Relaxed structures: Pt3NiAl4

One point defect at a time was put into strained Pt3NiAl4: Al vacancy (next to 6 Al, 2 Ni and 5 Pt); Ni vacancy; B interstitial. The perfect cell has 32 atoms. Its lattice was held, and the atoms relaxed.

Pt3NiAl4 (R3), under -0.5% of biaxial strain in the (0001) plane ({111} on the underlying cubic axes), relaxed in PBEsol:
{"group": "R3", "cell": {"a": 6.772, "c": 8.353}, "sites": [["Al", "3a", 0, 0, 0.8501], ["Al", "9b", 0.104, 0.3934, 0.0497], ["Ni", "3a", 0, 0, 0.1504], ["Pt", "9b", 0.0327, 0.763, 0.6168]]}

A neutral Al vacancy (next to 6 Al, 2 Ni and 5 Pt) in Pt3NiAl4 (R3), under -0.5% of biaxial strain in the (0001) plane ({111} on the underlying cubic axes), 32-atom cell, relaxed in PBEsol:
31
Lattice="-6.772 -3.9098 2.7843 0 7.8196 2.7843 -6.772 3.9098 -2.7843" pbc="T T T"
Ni -6.744 3.912 -1.58
Pt -5.1 1.758 -0.41
Pt -9.454 3.576 -0.4
Pt -5.794 6.403 -0.389
Al -4.458 -0.606 0.44
Al -7.402 2.367 0.406
Al -5.108 4.166 0.401
Al -8.452 10.046 0.444
Al -0.652 2.301 0.472
Ni -3.414 5.854 1.249
Ni -6.773 0.008 1.255
Ni -10.17 5.85 1.27
Al -10.171 1.964 1.52
Al -6.777 7.776 1.525
Al -3.332 1.962 1.564
Pt -8.491 3.719 2.344
Pt -5.133 -2.149 2.39
Pt -9.464 -0.377 2.356
Pt -5.747 2.521 2.365
Pt -1.694 3.76 2.362
Pt -12.853 5.477 2.372
Pt -6.039 5.486 2.358
Pt -9.128 8.385 2.363
Pt -2.359 8.381 2.367
Al -5.065 0.255 3.209
Al -7.852 1.352 3.189
Al -10.786 4.248 3.198
Al -4.008 4.243 3.212
Al -8.431 6.106 3.151
Al -11.224 7.203 3.199
Al -6.784 3.909 4.287

A neutral Ni vacancy in Pt3NiAl4 (R3), under -0.5% of biaxial strain in the (0001) plane ({111} on the underlying cubic axes), 32-atom cell, relaxed in PBEsol:
{"group": "R3", "cell": {"a": 13.544, "c": 8.353}, "sites": [["Al", "3a", 0, 0, 0.8561], ["Al", "9b", 0.0016, 0.5003, 0.8493], ["Al", "9b", 0.0212, 0.3846, 0.3832], ["Al", "9b", 0.0232, 0.8835, 0.3862], ["Al", "9b", 0.0304, 0.8115, 0.7158], ["Al", "9b", 0.191, 0.7166, 0.7158], ["Ni", "9b", 0.1671, 0.3346, 0.4833], ["Pt", "9b", 0.0479, 0.6986, 0.9482], ["Pt", "9b", 0.0479, 0.1985, 0.9495], ["Pt", "9b", 0.1354, 0.0167, 0.617], ["Pt", "9b", 0.153, 0.4533, 0.9498]]}

A neutral B interstitial in Pt3NiAl4 (R3), under -0.5% of biaxial strain in the (0001) plane ({111} on the underlying cubic axes), 32-atom cell, relaxed in PBEsol:
33
Lattice="-6.772 -3.9098 2.7843 0 7.8196 2.7843 -6.772 3.9098 -2.7843" pbc="T T T"
Ni -6.717 3.88 -1.601
Pt -5.092 1.674 -0.474
Pt -9.542 3.524 -0.477
Pt -5.714 6.411 -0.495
Pt -11.713 1.568 -0.387
Al -7.389 2.434 0.275
Al -5.047 4.105 0.277
Al -7.839 5.221 0.315
Al -0.638 2.263 0.419
B -6.338 -1.395 1.241
Ni -10.135 5.776 1.213
Ni -3.409 5.814 1.242
Ni -7.036 0.303 1.29
Al -10.073 1.941 1.532
Al -3.408 1.924 1.484
Al -6.762 7.782 1.493
Pt -6.048 5.398 2.22
Pt -5.767 2.507 2.287
Pt -8.455 3.731 2.3
Pt -1.702 3.664 2.327
Pt -12.856 5.447 2.317
Pt -9.088 8.379 2.329
Pt -2.324 8.368 2.31
Pt -9.479 -0.386 2.358
Al -5.137 0.214 3.098
Al -10.768 4.209 3.133
Al -3.98 4.163 3.148
Al -11.147 7.058 3.15
Al -4.395 7.163 3.1
Al -8.467 6.114 3.16
Al -1.68 6.092 3.164
Al -7.89 1.402 3.257
Al -6.746 3.859 4.266
